Relaxed structures: TiMn2S6

One point defect at a time was put into a sheet of TiMn2S6: S vacancy (next to 2 Mn and 1 Ti); S vacancy (next to 3 Mn); Mn vacancy. The perfect cell has 27 atoms. Its lattice was held, and the atoms relaxed.

A sheet of TiMn2S6, spin-polarized, relaxed in r2SCAN:
27
Lattice="7.5951 6.6492 0 -9.5339 3.3169 0 0 0 15.865" pbc="T T F"
S 0.67 1.854 6.535
S 0.024 5.176 6.535
S -0.623 8.498 6.535
S -2.611 2.94 6.562
S -5.731 4.057 6.649
S 3.157 4.062 6.649
S -3.257 6.262 6.562
S 5.631 6.267 6.562
S 2.51 7.384 6.649
Ti 0 0 7.933
Mn -3.168 1.108 7.924
Mn 2.521 2.214 7.941
Ti -0.646 3.322 7.933
Mn -3.814 4.43 7.924
Mn 1.875 5.536 7.941
Ti -1.293 6.644 7.933
Mn -4.46 7.752 7.924
Mn 1.229 8.858 7.941
S -4.449 2.582 9.216
S -5.096 5.904 9.216
S 3.792 5.909 9.216
S -1.316 1.468 9.33
S -7.569 3.699 9.303
S 1.318 3.704 9.303
S -1.962 4.79 9.33
S 0.672 7.026 9.303
S -2.609 8.112 9.33

A sheet of TiMn2S6, spin-polarized, relaxed in PBEsol:
27
Lattice="7.248 6.3941 0 -9.1165 3.2106 0 0 0 15.865" pbc="T T F"
S 0.641 1.786 6.475
S -2.515 2.833 6.514
S 0.018 4.988 6.475
S -3.138 6.035 6.514
S 5.356 6.026 6.514
S -0.605 8.189 6.475
S -5.488 3.916 6.635
S 3.006 3.907 6.635
S 2.383 7.109 6.635
Ti 0 0 7.933
Mn -3.002 1.077 7.926
Mn 2.38 2.124 7.939
Ti -0.623 3.202 7.933
Mn -3.625 4.279 7.926
Mn 1.757 5.326 7.939
Ti -1.246 6.403 7.933
Mn -4.248 7.48 7.926
Mn 1.134 8.527 7.939
S -4.251 2.496 9.23
S -4.874 5.697 9.23
S 3.62 5.688 9.23
S -1.263 1.416 9.39
S -7.224 3.579 9.351
S 1.269 3.57 9.351
S -1.886 4.617 9.39
S 0.646 6.771 9.351
S -2.509 7.819 9.39

A neutral S vacancy (next to 2 Mn and 1 Ti) in a sheet of TiMn2S6, 27-atom cell, spin-polarized, relaxed in r2SCAN:
26
Lattice="7.5951 6.6492 0 -9.5339 3.3169 0 0 0 15.865" pbc="T T F"
S 5.57 6.255 6.44
S 3.199 4.198 6.545
S 0.011 5.174 6.544
S 2.6 7.273 6.545
S 0.69 1.822 6.604
S -2.615 2.952 6.606
S -3.257 6.249 6.606
S -0.616 8.535 6.604
S -5.771 4.049 6.745
Ti 7.336 6.599 7.741
Mn -3.199 1.115 7.928
Mn 2.568 2.341 7.891
Mn 1.887 5.539 7.919
Mn -4.486 7.733 7.928
Mn 1.319 8.759 7.891
Ti -0.601 3.324 7.98
Mn -3.81 4.43 7.967
Ti -1.25 6.659 7.98
S 3.773 5.906 9.219
S -1.29 1.417 9.311
S -4.447 2.568 9.256
S 1.325 3.702 9.333
S -5.099 5.918 9.256
S 0.678 7.031 9.333
S -2.603 8.169 9.311
S -1.951 4.792 9.357

A neutral S vacancy (next to 2 Mn and 1 Ti) in a sheet of TiMn2S6, 27-atom cell, spin-polarized, relaxed in PBEsol:
26
Lattice="7.248 6.3941 0 -9.1165 3.2106 0 0 0 15.865" pbc="T T F"
S 5.217 5.999 6.41
S 0.001 4.984 6.485
S 0.69 1.762 6.563
S -2.516 2.86 6.552
S 3.043 3.99 6.555
S -3.129 6.01 6.552
S 2.449 7.046 6.555
S -0.568 8.23 6.563
S -5.536 3.907 6.784
Ti 6.943 6.335 7.786
Mn -3.026 1.083 7.924
Mn 2.453 2.383 7.863
Mn 1.778 5.33 7.892
Mn -4.268 7.466 7.924
Mn 1.299 8.315 7.863
Ti -0.579 3.187 7.966
Mn -3.613 4.281 7.982
Ti -1.21 6.433 7.966
S 3.599 5.684 9.213
S -4.272 2.469 9.261
S -4.904 5.714 9.261
S -1.256 1.373 9.378
S 1.298 3.582 9.378
S -1.857 4.623 9.414
S 0.678 6.771 9.378
S -2.518 7.861 9.378

A neutral S vacancy (next to 3 Mn) in a sheet of TiMn2S6, 27-atom cell, spin-polarized, relaxed in r2SCAN:
26
Lattice="7.5951 6.6492 0 -9.5339 3.3169 0 0 0 15.865" pbc="T T F"
S 0.713 1.872 6.501
S 0.019 5.175 6.52
S -0.576 8.498 6.501
S -2.641 2.968 6.559
S 3.14 4.053 6.644
S -3.274 6.225 6.559
S 5.634 6.268 6.551
S 2.492 7.386 6.644
Mn -3.169 1.109 7.906
Ti -9.464 3.33 7.862
Ti -0.641 3.314 7.927
Mn 1.855 5.532 7.941
Ti -1.291 6.653 7.927
Mn -4.461 7.75 7.906
Mn 2.427 2.328 8.025
Mn -3.675 4.457 8.013
Mn 1.184 8.718 8.025
S -4.474 2.607 9.168
S -5.109 5.872 9.168
S 3.789 5.909 9.202
S -1.303 1.457 9.288
S -7.546 3.704 9.257
S -2.601 8.127 9.288
S 1.209 3.792 9.388
S -1.851 4.812 9.395
S 0.604 6.904 9.388

A neutral S vacancy (next to 3 Mn) in a sheet of TiMn2S6, 27-atom cell, spin-polarized, relaxed in PBEsol:
26
Lattice="7.248 6.3941 0 -9.1165 3.2106 0 0 0 15.865" pbc="T T F"
S 0.02 4.988 6.435
S 0.727 1.789 6.476
S -2.589 2.872 6.509
S -3.191 5.971 6.509
S 5.367 6.028 6.504
S -0.524 8.218 6.476
S 2.999 3.869 6.649
S 2.362 7.142 6.649
Mn -2.992 1.077 7.907
Ti -9.079 3.218 7.905
Ti -0.652 3.188 7.857
Mn 1.741 5.323 7.913
Ti -1.278 6.405 7.857
Mn -4.238 7.484 7.907
Mn -3.477 4.308 8.035
Mn 2.274 2.253 8.069
Mn 1.084 8.369 8.069
S -4.272 2.52 9.19
S -4.884 5.667 9.19
S 3.624 5.689 9.206
S -7.194 3.585 9.333
S -1.25 1.425 9.356
S 1.182 3.647 9.387
S -1.785 4.637 9.418
S 0.595 6.667 9.387
S -2.493 7.815 9.356

A neutral Mn vacancy in a sheet of TiMn2S6, 27-atom cell, spin-polarized, relaxed in r2SCAN:
26
Lattice="7.5951 6.6492 0 -9.5339 3.3169 0 0 0 15.865" pbc="T T F"
S 0.493 1.82 6.424
S -2.559 2.892 6.498
S 5.66 6.33 6.498
S 0.105 5.208 6.609
S -0.535 8.499 6.609
S -3.221 6.269 6.658
S 2.56 7.393 6.728
S -5.638 4.092 6.801
S 3.256 4.064 6.801
Ti 0.025 0.059 7.838
Ti -0.601 3.276 7.838
Mn -3.659 4.332 7.885
Mn 5.181 4.583 7.885
Mn -3.114 1.118 7.964
Mn -6.294 2.242 8.025
Mn 1.954 5.533 8.025
Ti -1.263 6.65 8.049
S -6.597 5.612 8.436
S -1.232 1.484 9.331
S -4.356 2.599 9.282
S 1.42 3.662 9.337
S -7.491 3.777 9.337
S 3.885 5.929 9.282
S -1.913 4.76 9.361
S 0.726 7.037 9.379
S -2.574 8.158 9.361

A neutral Mn vacancy in a sheet of TiMn2S6, 27-atom cell, spin-polarized, relaxed in PBEsol:
26
Lattice="7.248 6.3941 0 -9.1165 3.2106 0 0 0 15.865" pbc="T T F"
S 0.51 1.761 6.465
S -2.462 2.789 6.475
S 0.079 5.018 6.537
S 5.389 6.087 6.475
S -0.537 8.183 6.537
S -3.103 6.042 6.581
S 2.434 7.119 6.687
S 3.073 3.884 6.803
S -5.434 3.963 6.803
Ti 0.028 0.034 7.92
Ti -0.584 3.18 7.92
Mn -3.47 4.174 7.854
Mn 4.973 4.425 7.854
Mn -2.964 1.085 7.97
Mn -6.064 2.135 8.009
Mn 1.803 5.343 8.009
Ti -1.212 6.41 8.006
S -6.185 5.442 8.402
S -4.17 2.52 9.267
S 3.704 5.697 9.267
S -1.194 1.429 9.415
S -7.122 3.618 9.367
S 1.379 3.572 9.367
S -1.878 4.601 9.414
S 0.691 6.78 9.418
S -2.507 7.836 9.414
